Relaxed structures: AlTe

The crystal structure of AlTe was changed from R3m to rocksalt, zinc blende, C2/m or NiAs type. The composition was held, and the atoms and the lattice relaxed within each structure's symmetry.

AlTe (R3m), relaxed in LDA (GPAW):
{"group": "R3m", "cell": {"a": 4.026, "c": 25.259}, "sites": [["Al", "3a", 0, 0, 0.0046], ["Al", "3a", 0, 0, 0.904], ["Te", "3a", 0, 0, 0.52], ["Te", "3a", 0, 0, 0.7219]]}

AlTe (F-43m), unstable to distortion according to a learned potential, relaxed in r2SCAN+D3(BJ) (VASP):
{"group": "F-43m", "cell": {"a": 6.46}, "sites": [["Al", "4a", 0, 0, 0], ["Te", "4d", 0.25, 0.25, 0.75]]}

AlTe (F-43m), unstable to distortion according to a learned potential, relaxed in rev-vdW-DF2 (Quantum ESPRESSO):
{"group": "F-43m", "cell": {"a": 6.531}, "sites": [["Al", "4a", 0, 0, 0], ["Te", "4d", 0.25, 0.25, 0.75]]}

AlTe (F-43m), unstable to distortion according to a learned potential, relaxed in LDA (GPAW):
{"group": "F-43m", "cell": {"a": 6.366}, "sites": [["Al", "4a", 0, 0, 0], ["Te", "4d", 0.25, 0.25, 0.75]]}

AlTe (P63/mmc), relaxed in r2SCAN+D3(BJ) (VASP):
{"group": "P6_3/mmc", "cell": {"a": 4.008, "c": 7.09}, "sites": [["Al", "2a", 0, 0, 0], ["Te", "2c", "1/3", "2/3", 0.25]]}

AlTe (P63/mmc), relaxed in rev-vdW-DF2 (Quantum ESPRESSO):
{"group": "P6_3/mmc", "cell": {"a": 4.047, "c": 7.145}, "sites": [["Al", "2a", 0, 0, 0], ["Te", "2c", "1/3", "2/3", 0.25]]}

AlTe (P63/mmc), relaxed in LDA (GPAW):
{"group": "P6_3/mmc", "cell": {"a": 3.964, "c": 7.025}, "sites": [["Al", "2a", 0, 0, 0], ["Te", "2c", "1/3", "2/3", 0.25]]}
